Relaxed structures: Cd4SeTe3

In Cd4SeTe3, every Cd atom was replaced by Mg or Zn. Each began in the structure of Cd4SeTe3, and the atoms and the lattice relaxed within its symmetry.

Cd4SeTe3 (I-42m), relaxed in PBE (SIESTA):
{"group": "I-42m", "cell": {"a": 6.526, "c": 13.038}, "sites": [["Cd", "8i", 0.2392, 0.2392, 0.3793], ["Se", "2b", 0, 0, 0.5], ["Te", "2a", 0, 0, 0], ["Te", "4d", 0, 0.5, 0.25]]}

Mg4SeTe3 (I-42m), relaxed in r2SCAN (VASP):
{"group": "I-42m", "cell": {"a": 6.332, "c": 12.632}, "sites": [["Mg", "8i", 0.2363, 0.2363, 0.3805], ["Se", "2b", 0, 0, 0.5], ["Te", "2a", 0, 0, 0], ["Te", "4d", 0, 0.5, 0.25]]}

Mg4SeTe3 (I-42m), relaxed in PBEsol (GPAW):
{"group": "I-42m", "cell": {"a": 6.314, "c": 12.589}, "sites": [["Mg", "8i", 0.2365, 0.2365, 0.3804], ["Se", "2b", 0, 0, 0.5], ["Te", "2a", 0, 0, 0], ["Te", "4d", 0, 0.5, 0.25]]}

Mg4SeTe3 (I-42m), relaxed in PBE (SIESTA):
{"group": "I-42m", "cell": {"a": 6.414, "c": 12.817}, "sites": [["Mg", "8i", 0.2371, 0.2371, 0.3802], ["Se", "2b", 0, 0, 0.5], ["Te", "2a", 0, 0, 0], ["Te", "4d", 0, 0.5, 0.25]]}

Zn4SeTe3 (I-42m), relaxed in PBE (SIESTA):
{"group": "I-42m", "cell": {"a": 6.119, "c": 12.234}, "sites": [["Se", "2b", 0, 0, 0.5], ["Te", "2a", 0, 0, 0], ["Te", "4d", 0, 0.5, 0.25], ["Zn", "8i", 0.2374, 0.2374, 0.3798]]}
